Relaxed structures: Sr2Zn4InAl3

In Sr2Zn4InAl3, one Zn atom in 12 (site 2 of 3) was replaced by Li or Ga. All runs used one cell of 30 atoms, in which the atoms and the lattice relaxed.

Sr2Zn4InAl3 (C222), relaxed in r2SCAN:
{"group": "C222", "cell": {"a": 6.176, "b": 6.182, "c": 11.212}, "sites": [["Al", "2d", 0, 0, 0.5], ["Al", "4k", 0.25, 0.25, 0.8744], ["In", "2c", 0, 0.5, 0.5], ["Sr", "4k", 0.25, 0.25, 0.2418], ["Zn", "2a", 0, 0, 0], ["Zn", "2b", 0, 0.5, 0], ["Zn", "4k", 0.25, 0.25, 0.6457]]}

Sr2Zn4InAl3 (C222), relaxed in PBEsol:
{"group": "C222", "cell": {"a": 6.119, "b": 6.126, "c": 11.137}, "sites": [["Al", "2d", 0, 0, 0.5], ["Al", "4k", 0.25, 0.25, 0.8738], ["In", "2c", 0, 0.5, 0.5], ["Sr", "4k", 0.25, 0.25, 0.242], ["Zn", "2a", 0, 0, 0], ["Zn", "2b", 0, 0.5, 0], ["Zn", "4k", 0.25, 0.25, 0.6461]]}

Sr2Zn4InAl3 (C222), relaxed in r2SCAN+D4:
{"group": "C222", "cell": {"a": 6.152, "b": 6.159, "c": 11.173}, "sites": [["Al", "2d", 0, 0, 0.5], ["Al", "4k", 0.25, 0.25, 0.8743], ["In", "2c", 0, 0.5, 0.5], ["Sr", "4k", 0.25, 0.25, 0.2419], ["Zn", "2a", 0, 0, 0], ["Zn", "2b", 0, 0.5, 0], ["Zn", "4k", 0.25, 0.25, 0.6457]]}

Sr2Zn4InAl3 (C222), relaxed in HSE06:
{"group": "C222", "cell": {"a": 6.205, "b": 6.211, "c": 11.37}, "sites": [["Al", "2d", 0, 0, 0.5], ["Al", "4k", 0.25, 0.25, 0.8732], ["In", "2c", 0, 0.5, 0.5], ["Sr", "4k", 0.25, 0.25, 0.2418], ["Zn", "2a", 0, 0, 0], ["Zn", "2b", 0, 0.5, 0], ["Zn", "4k", 0.25, 0.25, 0.6461]]}

Sr2Zn4InAl3 (C222), relaxed in HSE12s:
{"group": "C222", "cell": {"a": 6.22, "b": 6.226, "c": 11.416}, "sites": [["Al", "2d", 0, 0, 0.5], ["Al", "4k", 0.25, 0.25, 0.8728], ["In", "2c", 0, 0.5, 0.5], ["Sr", "4k", 0.25, 0.25, 0.2418], ["Zn", "2a", 0, 0, 0], ["Zn", "2b", 0, 0.5, 0], ["Zn", "4k", 0.25, 0.25, 0.6461]]}

Li substituting for Zn (site 2 of 3) in Sr2Zn4InAl3 (C222), 1 in 12, relaxed in r2SCAN:
{"group": "C222", "cell": {"a": 6.207, "b": 18.683, "c": 11.171}, "sites": [["Al", "2c", 0, 0.5, 0.5], ["Al", "4h", 0, 0.1664, 0.5], ["Al", "4k", 0.25, 0.25, 0.8743], ["Al", "8l", 0.2395, 0.4134, 0.1236], ["In", "2d", 0, 0, 0.5], ["In", "4h", 0, 0.3335, 0.5], ["Li", "2a", 0, 0, 0], ["Sr", "4k", 0.25, 0.25, 0.2425], ["Sr", "8l", 0.2488, 0.0837, 0.7581], ["Zn", "2b", 0, 0.5, 0], ["Zn", "4g", 0, 0.1652, 0], ["Zn", "4g", 0, 0.3292, 0], ["Zn", "4k", 0.25, 0.25, 0.6446], ["Zn", "8l", 0.2496, 0.4168, 0.3537]]}

Li substituting for Zn (site 2 of 3) in Sr2Zn4InAl3 (C222), 1 in 12, relaxed in PBEsol:
{"group": "C222", "cell": {"a": 6.146, "b": 18.487, "c": 11.117}, "sites": [["Al", "2c", 0, 0.5, 0.5], ["Al", "4h", 0, 0.1664, 0.5], ["Al", "4k", 0.25, 0.25, 0.8734], ["Al", "8l", 0.2411, 0.4139, 0.1245], ["In", "2d", 0, 0, 0.5], ["In", "4h", 0, 0.3335, 0.5], ["Li", "2a", 0, 0, 0], ["Sr", "4k", 0.25, 0.25, 0.2429], ["Sr", "8l", 0.2491, 0.0837, 0.7575], ["Zn", "2b", 0, 0.5, 0], ["Zn", "4g", 0, 0.1654, 0], ["Zn", "4g", 0, 0.3295, 0], ["Zn", "4k", 0.25, 0.25, 0.6449], ["Zn", "8l", 0.2497, 0.4168, 0.3533]]}

Li substituting for Zn (site 2 of 3) in Sr2Zn4InAl3 (C222), 1 in 12, relaxed in r2SCAN+D4:
{"group": "C222", "cell": {"a": 6.186, "b": 18.605, "c": 11.133}, "sites": [["Al", "2c", 0, 0.5, 0.5], ["Al", "4h", 0, 0.1664, 0.5], ["Al", "4k", 0.25, 0.25, 0.874], ["Al", "8l", 0.2398, 0.4135, 0.1237], ["In", "2d", 0, 0, 0.5], ["In", "4h", 0, 0.3335, 0.5], ["Li", "2a", 0, 0, 0], ["Sr", "4k", 0.25, 0.25, 0.2426], ["Sr", "8l", 0.2489, 0.0837, 0.7581], ["Zn", "2b", 0, 0.5, 0], ["Zn", "4g", 0, 0.1653, 0], ["Zn", "4g", 0, 0.3292, 0], ["Zn", "4k", 0.25, 0.25, 0.6446], ["Zn", "8l", 0.2497, 0.4168, 0.3536]]}

Li substituting for Zn (site 2 of 3) in Sr2Zn4InAl3 (C222), 1 in 12, relaxed in HSE06:
{"group": "C222", "cell": {"a": 6.221, "b": 18.745, "c": 11.357}, "sites": [["Al", "2c", 0, 0.5, 0.5], ["Al", "4h", 0, 0.1664, 0.5], ["Al", "4k", 0.25, 0.25, 0.873], ["Al", "8l", 0.2423, 0.4141, 0.1249], ["In", "2d", 0, 0, 0.5], ["In", "4h", 0, 0.3334, 0.5], ["Li", "2a", 0, 0, 0], ["Sr", "4k", 0.25, 0.25, 0.242], ["Sr", "8l", 0.2495, 0.0837, 0.758], ["Zn", "2b", 0, 0.5, 0], ["Zn", "4g", 0, 0.1653, 0], ["Zn", "4g", 0, 0.33, 0], ["Zn", "4k", 0.25, 0.25, 0.6453], ["Zn", "8l", 0.2496, 0.4168, 0.3529]]}

Ga substituting for Zn (site 2 of 3) in Sr2Zn4InAl3 (C222), 1 in 12, relaxed in r2SCAN:
{"group": "C222", "cell": {"a": 6.18, "b": 18.562, "c": 11.204}, "sites": [["Al", "2c", 0, 0.5, 0.5], ["Al", "4h", 0, 0.1664, 0.5], ["Al", "4k", 0.25, 0.25, 0.8719], ["Al", "8l", 0.2478, 0.4155, 0.1263], ["Ga", "2a", 0, 0, 0], ["In", "2d", 0, 0, 0.5], ["In", "4h", 0, 0.3339, 0.5], ["Sr", "4k", 0.25, 0.25, 0.2436], ["Sr", "8l", 0.2491, 0.083, 0.7587], ["Zn", "2b", 0, 0.5, 0], ["Zn", "4g", 0, 0.169, 0], ["Zn", "4g", 0, 0.332, 0], ["Zn", "4k", 0.25, 0.25, 0.6442], ["Zn", "8l", 0.2497, 0.0833, 0.3547]]}

Ga substituting for Zn (site 2 of 3) in Sr2Zn4InAl3 (C222), 1 in 12, relaxed in PBEsol:
{"group": "C222", "cell": {"a": 6.124, "b": 18.392, "c": 11.131}, "sites": [["Al", "2c", 0, 0.5, 0.5], ["Al", "4h", 0, 0.1664, 0.5], ["Al", "4k", 0.25, 0.25, 0.8711], ["Al", "8l", 0.2471, 0.4153, 0.1271], ["Ga", "2a", 0, 0, 0], ["In", "2d", 0, 0, 0.5], ["In", "4h", 0, 0.3338, 0.5], ["Sr", "4k", 0.25, 0.25, 0.244], ["Sr", "8l", 0.2488, 0.0829, 0.7584], ["Zn", "2b", 0, 0.5, 0], ["Zn", "4g", 0, 0.1688, 0], ["Zn", "4g", 0, 0.3318, 0], ["Zn", "4k", 0.25, 0.25, 0.6445], ["Zn", "8l", 0.2498, 0.0833, 0.3544]]}

Ga substituting for Zn (site 2 of 3) in Sr2Zn4InAl3 (C222), 1 in 12, relaxed in r2SCAN+D4:
{"group": "C222", "cell": {"a": 6.154, "b": 18.495, "c": 11.168}, "sites": [["Al", "2c", 0, 0.5, 0.5], ["Al", "4h", 0, 0.1665, 0.5], ["Al", "4k", 0.25, 0.25, 0.872], ["Al", "8l", 0.2477, 0.4156, 0.1266], ["Ga", "2a", 0, 0, 0], ["In", "2d", 0, 0, 0.5], ["In", "4h", 0, 0.3338, 0.5], ["Sr", "4k", 0.25, 0.25, 0.2435], ["Sr", "8l", 0.249, 0.083, 0.7585], ["Zn", "2b", 0, 0.5, 0], ["Zn", "4g", 0, 0.1688, 0], ["Zn", "4g", 0, 0.3321, 0], ["Zn", "4k", 0.25, 0.25, 0.6446], ["Zn", "8l", 0.2497, 0.0833, 0.3547]]}

Ga substituting for Zn (site 2 of 3) in Sr2Zn4InAl3 (C222), 1 in 12, relaxed in HSE06:
{"group": "C222", "cell": {"a": 6.21, "b": 18.637, "c": 11.361}, "sites": [["Al", "2c", 0, 0.5, 0.5], ["Al", "4h", 0, 0.1663, 0.5], ["Al", "4k", 0.25, 0.25, 0.8704], ["Al", "8l", 0.2486, 0.4157, 0.1272], ["Ga", "2a", 0, 0, 0], ["In", "2d", 0, 0, 0.5], ["In", "4h", 0, 0.3342, 0.5], ["Sr", "4k", 0.25, 0.25, 0.2441], ["Sr", "8l", 0.2492, 0.083, 0.7589], ["Zn", "2b", 0, 0.5, 0], ["Zn", "4g", 0, 0.1692, 0], ["Zn", "4g", 0, 0.3319, 0], ["Zn", "4k", 0.25, 0.25, 0.6443], ["Zn", "8l", 0.2496, 0.0832, 0.354]]}

Ga substituting for Zn (site 2 of 3) in Sr2Zn4InAl3 (C222), 1 in 12, relaxed in HSE12s:
{"group": "C222", "cell": {"a": 6.22, "b": 18.684, "c": 11.404}, "sites": [["Al", "2c", 0, 0.5, 0.5], ["Al", "4h", 0, 0.1664, 0.5], ["Al", "4k", 0.25, 0.25, 0.8706], ["Al", "8l", 0.2492, 0.4161, 0.1275], ["Ga", "2a", 0, 0, 0], ["In", "2d", 0, 0, 0.5], ["In", "4h", 0, 0.334, 0.5], ["Sr", "4k", 0.25, 0.25, 0.2436], ["Sr", "8l", 0.2494, 0.083, 0.7588], ["Zn", "2b", 0, 0.5, 0], ["Zn", "4g", 0, 0.1688, 0], ["Zn", "4g", 0, 0.3324, 0], ["Zn", "4k", 0.25, 0.25, 0.6447], ["Zn", "8l", 0.2495, 0.0833, 0.3542]]}
